Computed properties of LuH2S2Cl (P21/m)

LuH2S2Cl was derived from LuH2O2Cl (P21/m) by replacing O by S.

How was it computed?
The geometry is from HSE06 (our DFT code, 420 eV cutoff) under symmetry constraints. Single-point runs followed with MGGAC (VASP). Values from r2SCAN (our DFT code) and the machine-learned potential MACE-MPA-0 follow a separate relaxation.

Computing times, on virtual CPUs of a shared AMD EPYC server
Method | k-points | One run
HSE06 (our DFT code) | 4×7×4 | 47 s on 4 CPUs
r2SCAN (our DFT code) | 4×7×4 | 53 s on 1 CPU
MGGAC (VASP) | 4×7×4 | not given
mBJ (VASP) | 4×7×4 | not given
HSE06+BSE (VASP) | 4×6×4 | not given
MACE-MPA-0 | n/a | under 1 s on 1 CPU
One run is the wall time to compute the 12-atom cell from scratch, at fixed geometry with those k-points, plus any analysis of its bands, orbitals and charges, which differs between methods. The time of a method with +BSE in its name includes its semilocal bands and screening, but not the run whose gap it borrows.

The formation energy's elemental references include the S8 molecule. MGGAC is a meta-GGA whose exchange comes from a model hole and depends on the kinetic energy density alone.

What does the calculation predict?
Property | HSE06 | r2SCAN | MACE-MPA-0 | MGGAC
Band gap (eV) | 3.45 | 2.70 | n/a | 3.15
Formation energy (eV/atom) | −1.234 | −1.286 | −1.203 | n/a
Volume per atom (Å³) | 18.81 | 18.13 | 17.69 | n/a
Harmonic-mean electron mass (m_e) | n/a | 0.676 | n/a | 0.729
Highest TO phonon at Γ (cm⁻¹) | 2710 | 2671 | 2533 | n/a

In HSE06 the gap is direct.

What is known of its stability?
At 0 K, HSE06 finds no imaginary vibration at the zone centre, though MACE-MPA-0 finds it unstable, with imaginary vibration at the zone centre (down to 27i cm⁻¹).

Where are the atoms?
The crystal is monoclinic (P21/m). Its primitive cell in POSCAR format:
LuH2S2Cl
1.0
7.9691 0 0.2052
0 3.7942 0
-1.9469 0 7.4164
H S Cl Lu
4 4 2 2
Direct
0.1179 0.75 0.8374
0.8821 0.25 0.1626
0.6549 0.75 0.2415
0.3451 0.25 0.7585
0.039 0.75 0.6625
0.961 0.25 0.3375
0.5989 0.75 0.3936
0.4011 0.25 0.6064
0.7322 0.75 0.863
0.2678 0.25 0.137
0.2262 0.75 0.3774
0.7738 0.25 0.6226

Lu has 2 Cl at 2.72 and 6 S at 2.74 to 2.95 Å.